Crystal record: Lu5Se4P (I4/mmm)

This crystal was built from La5Se4S (I4/mmm) by replacing La by Lu, then replacing S by P.

We optimised the atoms and lattice with plane-wave r2SCAN in our DFT code, keeping the symmetry. For comparison we relaxed it with PBEsol (our DFT code), the machine-learned potential SevenNet-l3i5 and SOGGA11 (VASP).

Computing times, on virtual CPUs of a shared AMD EPYC server
Method | k-points | One run
r2SCAN (our DFT code) | 8×8×8 | 2.2 min on 1 CPU
r2SCAN (VASP) | 8×8×8 | not given
PBEsol (our DFT code) | 8×8×8 | 91 s on 1 CPU
SOGGA11 (VASP) | 8×8×8 | not given
r2SCAN+D3(BJ) (our DFT code) | 8×8×8 | 82 s on 1 CPU
HSE06 (our DFT code) | 8×8×8 | 1.7 min on 16 CPUs
SevenNet-l3i5 | n/a | under 1 s on 1 CPU
One run is the wall time to compute the 10-atom cell from scratch, at fixed geometry with those k-points, plus any analysis of its bands, orbitals and charges, which differs between methods.

The formation energy's elemental references include orthorhombic P. SOGGA11 is a GGA of the Minnesota family, which keeps the gradient expansion to second order and was otherwise fitted to molecules. The density of states is a broadened average over interpolated bands, and can be 20% or more from the value at the Fermi level itself.

The crystal is tetragonal (I4/mmm). Its primitive cell in POSCAR format:
Lu5Se4P
1.0
0 -3.9163 0
-3.9163 0 0
1.9581 -1.9581 -14.3038
P Se Lu
1 4 5
Direct
0.5 0.5 0
0.1028 0.8972 0.7944
0.8972 0.1028 0.2056
0.3065 0.6935 0.3871
0.6935 0.3065 0.6129
0 0 0
0.2083 0.7917 0.5834
0.7917 0.2083 0.4166
0.409 0.591 0.1821
0.591 0.409 0.8179

Property | r2SCAN | PBEsol | SevenNet-l3i5 | SOGGA11
Formation energy (eV/atom) | −1.829 | −1.660 | −1.637 | −1.814
Volume per atom (Å³) | 21.94 | 21.21 | 22.22 | 22.42
Bulk modulus (GPa) | n/a | n/a | 84 | n/a
Density of states at E_F (states/eV per atom) | 0.34 | 0.37 | n/a | 0.40
Highest phonon at Γ (cm⁻¹) | n/a | 359 | 332 | n/a

It has no band gap in r2SCAN, and the states at the Fermi level are mainly Lu d. It has none in HSE06 either.

At 0 K, PBEsol finds no imaginary vibration at the zone centre.